Cr3Mn3Ni16Si7 (P1)

The starting structure is Materials Project mp-1221908.

Method
VASP relaxed the atoms and the lattice in PBE, with PBE PAW potentials (Si, Cr_pv, Mn_pv, Ni_pv), a 520 eV cutoff, Gaussian smearing of 0.1 eV and 4×4×4 k-points along the computed cell's own vectors. The spins are collinear and spin–orbit coupling is left out, so no moment has an orbital part. An atom's moment is the part within a sphere round it, so the atoms' moments needn't add up to the cell's. In a test, such moments on V to Ni lay typically 0.2 to 0.4 μB from measured ordered moments. In a test, a search of spin orders like the one below ended with antiparallel spins for three in four known antiferromagnets, and with parallel ones for seven in eight ferromagnets.

Computing times, on virtual CPUs of a shared Intel Xeon server
Method | k-points | Work | Runs | Total CPU time
PBE (VASP) | 4×4×4 | 1 cell of 29 atoms, relaxed | 8 | 26 h
A total includes any relaxation, mostly from another method's geometry, and further runs for band edges, spin states, other properties or references, whose cells and meshes can differ.

The PBE formation energy is against the pure elements, each relaxed by the same method, and has no fitted corrections. In a test on known compounds, such values lay typically 0.05 eV per atom from measured enthalpies, and over 0.18 in one case of ten. It doesn't show whether the crystal is stable against other compounds.

Structure
The crystal is triclinic (P1). Its 29-atom cell in fractional coordinates:
a, b, c = 7.831, 7.829, 7.828 Å; α, β, γ = 60.01°, 60.01°, 60°
Si 0.5007 0.5004 0.5005
Si 0.5014 0.9992 0.0021
Si 0.0007 0.0009 0.503
Si 0.0016 0.5029 0.9999
Si 0.9962 0.5001 0.5013
Si 0.5008 0.5007 0.998
Si 0.5021 0.9982 0.4993
Cr 0.1845 0.8207 0.8133
Cr 0.8055 0.807 0.1918
Cr 0.8114 0.1798 0.8181
Mn 0.8115 0.1897 0.1843
Mn 0.196 0.1927 0.8031
Mn 0.1856 0.8086 0.187
Ni 0.164 0.1638 0.1639
Ni 0.1674 0.4996 0.1674
Ni 0.1684 0.1688 0.4987
Ni 0.4985 0.1679 0.1684
Ni 0.8324 0.8308 0.8325
Ni 0.8365 0.4963 0.8349
Ni 0.836 0.836 0.4956
Ni 0.4985 0.8353 0.8345
Ni 0.3831 0.3845 0.3817
Ni 0.3806 0.8522 0.3835
Ni 0.3827 0.3832 0.8528
Ni 0.8529 0.3809 0.3832
Ni 0.6174 0.6166 0.6194
Ni 0.6188 0.1484 0.6168
Ni 0.6166 0.6164 0.1483
Ni 0.1482 0.6185 0.6166

Spin moments in μB, in the same order of atoms:
PBE: 0.00 −0.01 0.00 0.01 −0.01 0.00 0.01 −3.01 −2.99 3.01 −3.57 3.60 3.54 0.08 −0.02 0.06 −0.08 −0.04 0.05 −0.07 0.09 0.01 0.00 0.01 −0.06 −0.03 −0.02 −0.03 0.04

Results
Property | Method and value
Net spin moment of the 29-atom cell | PBE gives 0.50 μB
Formation energy | PBE gives −0.397 eV/atom
Volume | PBE gives 11.70 Å³ per atom

In PBE the state given has antiparallel spins that don't cancel, and no gap or one of under 0.1 eV. Its spins started with sizes of 3 μB on Cr and 4 μB on Mn. The crystal was first relaxed from a start with parallel spins, and two other patterns of signs were then tried at that geometry. The lower lay 81 meV per atom of Cr or Mn below the first state, so it was relaxed in its turn and is the one given. The first had parallel spins, with a net moment of 20.71 μB for this cell. An order that wasn't tried may lie lower. The relaxation kept the symmetry of the atoms and their starting spins. Any distortions of under 0.02 Å were then averaged out. The crystal started in the space group R3m and ended in P1. That change may belong to this one state at 0 K, and need not be seen in a sample.